Orthorhombic MgCuZn2O4 from first principles

MgCuZn2O4 was built from MgSnZn2O4 (Pmm2; itself made from SnO by substitution) by replacing Sn by Cu.

rVV10: plane-wave DFT (our DFT code), gave the structure
HSE06: hybrid DFT (VASP), at the rVV10 geometry
r2SCAN-L: meta-GGA DFT (VASP), at the rVV10 geometry

Computing times, on virtual CPUs of a shared AMD EPYC server
Method | k-points | One run
rVV10 (our DFT code) | 8×4×6 | 75 s on 1 CPU
r2SCAN-L (VASP) | 8×4×6 | not given
B1WC (VASP) | 5×2×3 | not given
HSE06 (VASP) | 5×2×3 | not given
HSE06+BSE (VASP) | 8×4×6 | not given
One run is the wall time to compute the 8-atom cell from scratch, at fixed geometry with those k-points, plus any analysis of its bands, orbitals and charges, which differs between methods. The time of a method with +BSE in its name includes its semilocal bands and screening, but not the run whose gap it borrows.

The cell's proportions changed by 26% as it relaxed. r2SCAN-L is an orbital-free form of r2SCAN, which takes the density's Laplacian in place of the kinetic energy density. r2SCAN-L typically makes a semiconductor's gap 0.8 eV too narrow. Bulk MgCuZn2O4 was computed with parallel spins. At its relaxed geometry under rVV10, the lower of two antiparallel starts ends within 15 meV per magnetic atom, so the true order is left open. The geometry comes from the rVV10 functional, which tends to make lattice constants too large, by up to about 3%.

data_MgCuZn2O4
_symmetry_space_group_name_H-M 'Pmm2'
_symmetry_Int_Tables_number 25
_cell_length_a 3.697
_cell_length_b 7.187
_cell_length_c 3.957
_cell_angle_alpha 90
_cell_angle_beta 90
_cell_angle_gamma 90
loop_
_atom_site_label
_atom_site_fract_x
_atom_site_fract_y
_atom_site_fract_z
O1 0.5 0 0.5922
O2 0 0.2236 0.1059
O3 0.5 0.5 0.9268
Mg1 0 0 0.3963
Zn1 0.5 0.2233 0.8856
Cu1 0 0.5 0.1017

Band gap (eV): rVV10 gives 0.23, HSE06 gives 2.70, r2SCAN-L gives 0.59
Formation energy (eV/atom): rVV10 gives −1.503
Spin moment per atom (μB): rVV10 gives 0.12, HSE06 gives 0.12, r2SCAN-L gives 0.13
Volume per atom (Å³): rVV10 gives 13.14
Bulk modulus (GPa): rVV10 gives 61

The rVV10 gap is so narrow that the bands may be crossed or inverted. r2SCAN+rVV10 in our DFT code has no result, as its relaxation didn't settle in 14 steps. Excitons were added by the Bethe-Salpeter equation (HSE06+BSE, in VASP), on r2SCAN bands moved rigidly to the gap of HSE06. In tests, such excitons' binding energies lay 10 to 90% above those of published calculations. The ions are held still. In a polar crystal their screening weakens the real binding, at times severalfold if it is well under 1 eV. In a magnet the binding energy is rough, and excitons that flip a spin are left out. HSE06's gap is often 1 to 3 eV too narrow in a wide-gap crystal, and about 1 eV in a thin film, which puts the excitons too low by as much, and an index up to 15% too high. In HSE06+BSE, the lowest direct exciton's binding energy is 2.31 eV and the lowest bright exciton's energy is 2.34 eV. The binding energy counts from the smallest direct gap, and that exciton is dark or weak.

At 0 K, rVV10 finds no imaginary vibration at the zone centre.